Relaxed structures: BaPt2

In BaPt2, every Ba atom was replaced by Sr, Y or La. Each began in the structure of BaPt2, and the atoms and the lattice relaxed within its symmetry.

YPt2 (Fd-3m), relaxed in PBEsol (VASP):
{"group": "Fd-3m", "origin": 2, "cell": {"a": 7.59}, "sites": [["Pt", "16c", 0, 0, 0], ["Y", "8b", 0.125, 0.125, 0.625]]}

SrPt2 (Fd-3m), held on the lattice of BaPt2, relaxed in PBEsol (VASP):
{"group": "Fd-3m", "origin": 2, "cell": {"a": 7.892}, "sites": [["Pt", "16c", 0, 0, 0], ["Sr", "8b", 0.125, 0.125, 0.625]]}

SrPt2 (Fd-3m), held on the lattice of BaPt2, relaxed in PBE (GPAW):
{"group": "Fd-3m", "origin": 2, "cell": {"a": 8.068}, "sites": [["Pt", "16c", 0, 0, 0], ["Sr", "8b", 0.125, 0.125, 0.625]]}

SrPt2 (Fd-3m), held on the lattice of BaPt2, relaxed in r2SCAN (GPAW):
{"group": "Fd-3m", "origin": 2, "cell": {"a": 8.027}, "sites": [["Pt", "16c", 0, 0, 0], ["Sr", "8b", 0.125, 0.125, 0.625]]}
